Crystal record: Cu2Rh3Al5 (P4/mmm)

Cu2Rh3Al5 was modelled from Ir2Rh3Al5 (P4/mmm; itself made from RhAl by substitution) by replacing Ir by Cu.

Method
Our DFT code relaxed the cell in r2SCAN, with our DFT code's soft PAW datasets, plane waves to 500 eV, Gaussian smearing of 0.1 eV. A copy was also relaxed with PBEsol (our DFT code) and the machine-learned potential MACE-MPA-0.

Computing times, on virtual CPUs of a shared Intel Xeon server
Method | k-points | One run
r2SCAN (our DFT code) | 11×11×2 | 68 s on 1 CPU
PBEsol (our DFT code) | 11×11×2 | 39 s on 1 CPU
rSCAN (GPAW) | 11×11×2 | not given
HSE06 (our DFT code) | 10×10×2 | 1.9 min on 4 CPUs
MACE-MPA-0 | n/a | under 1 s on 1 CPU
One run is the wall time to compute the 10-atom cell from scratch, at fixed geometry with those k-points, plus any analysis of its bands, orbitals and charges, which differs between methods.

The resistivity is only the part that phonons cause in a perfect, ordered crystal, by the Boltzmann equation with harmonic phonons and no thermal expansion. In tests, half of 74 compounds measured 1.1 to 2 times r2SCAN's value, or 1.2 to 2.1 times PBEsol's, in part from their defects. A quarter measured more, carbides often several times as much, and a few about a third less than was computed. The mean over directions is the inverse of the mean conductivity, and is near a polycrystal's value.

Properties
Property | Method and value
Formation energy (eV/atom) | r2SCAN gives −0.797, PBEsol gives −0.746, MACE-MPA-0 gives −0.743
Volume per atom (Å³) | r2SCAN gives 13.10, PBEsol gives 13.04, MACE-MPA-0 gives 13.34
Resistivity from phonons at 300 K (mean over directions), in μΩ cm | r2SCAN gives 8.33, PBEsol gives 8.86
Bulk modulus (GPa) | PBEsol gives 176, MACE-MPA-0 gives 162

It has no band gap in r2SCAN. It has none in HSE06 either.

Stability
At 0 K, r2SCAN finds no imaginary vibration in a supercell of 320 atoms.

Structure
The crystal is tetragonal (P4/mmm). Its primitive cell in fractional coordinates:
a, b, c = 2.959, 2.959, 14.966 Å; α, β, γ = 90°, 90°, 90°
Al 0 0 0.9
Al 0 0 0.1
Al 0 0 0.2983
Al 0 0 0.5
Al 0 0 0.7017
Rh 0.5 0.5 0
Rh 0.5 0.5 0.3983
Rh 0.5 0.5 0.6017
Cu 0.5 0.5 0.199
Cu 0.5 0.5 0.801